Trigonal Ag3PTe3 from first principles

This crystal was modelled from Ag3AsSe3 (R3c) by replacing Se by Te, then replacing As by P.

Method
Our DFT code relaxed the cell in PBE, with our DFT code's soft PAW datasets, plane waves to 420 eV, Gaussian smearing of 0.02 eV. That geometry also served for the hybrid HSE06@PBE (GPAW) and r2SCAN+D3(BJ) (VASP). A copy was also relaxed with the machine-learned potential MACE-MPA-0.

Computing times, on virtual CPUs of a shared Intel Xeon (Granite Rapids) server
Method | k-points | One run
PBE (our DFT code) | 4×4×4 | 3.7 min on 1 CPU
r2SCAN+D3(BJ) (VASP) | 4×4×4 | not given
HSE06@PBE (GPAW) | 2×2×2 | not given
MACE-MPA-0 | n/a | under 1 s on 1 CPU
One run is the wall time to compute the 14-atom cell from scratch, at fixed geometry with those k-points, plus any analysis of its bands, orbitals and charges, which differs between methods.

A machine-learned potential finds that this structure, once disturbed, distorts and gains at least 15 meV per atom. The HSE06@PBE k-mesh misses a band edge, which was reached by a step of 0.25 eV along the PBE bands. Spin-orbit coupling is left out of the properties listed below, though the crystal holds Te. The formation energy's elemental references include orthorhombic P. In PBE, the conduction edge lies off the points of symmetry and was only roughly located, which at times puts the electron mass 10% or more off.

Structure
The crystal is trigonal, R3c (No. 161, hexagonal axes), with a = 12.306 Å, c = 9.013 Å. Its sites are P 6a (0, 0, 0.477); Te 18b (0.2132, 0.1105, 0.346); Ag 18b (0.3048, 0.0242, 0.090).

Properties
Band gap (eV): PBE gives 0.46, HSE06@PBE gives 0.89, r2SCAN+D3(BJ) gives 0.69
Formation energy (eV/atom): PBE gives 0.033, MACE-MPA-0 gives 0.029
Volume per atom (Å³): PBE gives 28.14, MACE-MPA-0 gives 28.51
Harmonic-mean electron mass (m_e): PBE gives 0.187, r2SCAN+D3(BJ) gives 0.393
Harmonic-mean hole mass (m_e): PBE gives 1.07, r2SCAN+D3(BJ) gives 0.71

In PBE the gap is indirect; the conduction edge is mainly P p, Ag s and Te p.

Stability
At 0 K, PBE finds a vibration that is very soft or unstable. In PBE it is unstable against its elements.